YCuNi4 (Cmmm)

This crystal was modelled from YNi5 (P6/mmm) by replacing 20% of the Ni by Co in an ordered pattern, then replacing Co by Cu.

How was it computed?
VASP relaxed the cell in PBEsol, with PBE PAW potentials (Ni, Cu, Y_sv), a 500 eV cutoff, Gaussian smearing of 0.1 eV. That geometry also served for r2SCAN (VASP). A copy was also relaxed with the machine-learned potential MACE-MPA-0.

Computing times, on virtual CPUs of a shared server
Method | k-points | One run
PBEsol (VASP) | 9×9×9 | 1.9 min on 2 CPUs
r2SCAN (VASP) | 9×9×9 | 4.7 min on 4 CPUs
MACE-MPA-0 | n/a | under 1 s on 1 CPU
One run is the wall time to compute the 6-atom cell from scratch, at fixed geometry with those k-points, plus any analysis of its bands, orbitals and charges, which differs between methods.

The density of states is a broadened average over interpolated bands, and can be 20% or more from the value at the Fermi level itself. The properties listed below are for a state with no moment on Ni.

Where are the atoms?
{"space_group": "Cmmm (No. 65)", "abc_angstrom": [4.784, 8.449, 3.931], "angles": [90, 90, 90], "sites": [["Cu", "2c", 0, 0.5, 0.5], ["Ni", "4i", 0, 0.3249, 0], ["Ni", "4f", 0.25, 0.25, 0.5], ["Y", "2a", 0, 0, 0]]}

What does the calculation predict?
Formation energy (eV/atom): PBEsol gives −0.304, MACE-MPA-0 gives −0.301
Volume per atom (Å³): PBEsol gives 13.24, MACE-MPA-0 gives 13.91
Bulk modulus (GPa): MACE-MPA-0 gives 136
Density of states at E_F (states/eV per atom): PBEsol gives 0.92, r2SCAN gives 0.84
Highest phonon at Γ (cm⁻¹): MACE-MPA-0 gives 289

It has no band gap in PBEsol, and the states at the Fermi level are mainly Ni d.

What has been measured?
A sample of this composition has been made, with a cell that fits P6/mmm (Myakush et al., 2016).

What is known of its stability?
At 0 K, local-orbital PBE in the program SIESTA finds no imaginary vibration at the zone centre.